Relaxed structures: PbSi2Ge3

Films of PbSi2Ge3 with (010) faces were cut to different thicknesses. Each has the bulk's composition, and bare surfaces. Indices refer to the conventional cell of the ordered crystal (Imm2). On the cubic axes of the simpler crystal in which Si and Pb aren't told apart, (010) is of the type {110}. The in-plane lattice was held at the bulk's, and all atoms relaxed.

PbSi2Ge3 (Imm2), relaxed in PBEsol:
{"group": "Imm2", "cell": {"a": 4.059, "b": 12.231, "c": 5.824}, "sites": [["Ge", "2b", 0, 0.5, 0.7951], ["Ge", "4d", 0, 0.1822, 0.7291], ["Pb", "2a", 0, 0, 0.9966], ["Si", "4d", 0, 0.3304, 0]]}

The (010) surface of PbSi2Ge3 (Imm2), 6.1 Å film, relaxed in PBEsol:
6
Lattice="4.0593 0 0 0 5.8243 0 0 0 17.4565" pbc="T T F"
Ge 2.03 4.46 6.169
Si 0 5.504 7.134
Ge 0 1.417 8.728
Pb 2.03 3.408 8.728
Si 0 5.504 10.322
Ge 2.03 4.46 11.288

The (010) surface of PbSi2Ge3 (Imm2), 12.2 Å film, relaxed in PBEsol:
12
Lattice="4.0593 0 0 0 5.8243 0 0 0 23.5725" pbc="T T F"
Ge 2.03 4.426 6.031
Si 0 5.329 7.11
Pb 2.03 3.159 8.547
Ge 0 1.249 8.732
Si 0 0.147 10.862
Ge 2.03 4.619 10.876
Ge 0 1.706 12.696
Si 2.03 3.059 12.711
Ge 2.03 4.161 14.841
Pb 0 0.247 15.026
Si 2.03 2.417 16.463
Ge 0 1.514 17.541

The (010) surface of PbSi2Ge3 (Imm2), 18.3 Å film, relaxed in PBEsol:
18
Lattice="4.0593 0 0 0 5.8243 0 0 0 29.6885" pbc="T T F"
Ge 2.03 4.336 6.049
Si 0 5.267 7.102
Pb 2.03 3.107 8.58
Ge 0 1.203 8.699
Si 0 0.109 10.824
Ge 2.03 4.581 10.912
Ge 0 1.685 12.63
Si 2.03 3.021 12.755
Pb 0 0.138 14.844
Ge 2.03 4.206 14.844
Si 2.03 3.021 16.934
Ge 0 1.685 17.058
Ge 2.03 4.581 18.777
Si 0 0.109 18.865
Ge 0 1.203 20.989
Pb 2.03 3.107 21.109
Si 0 5.267 22.586
Ge 2.03 4.336 23.639
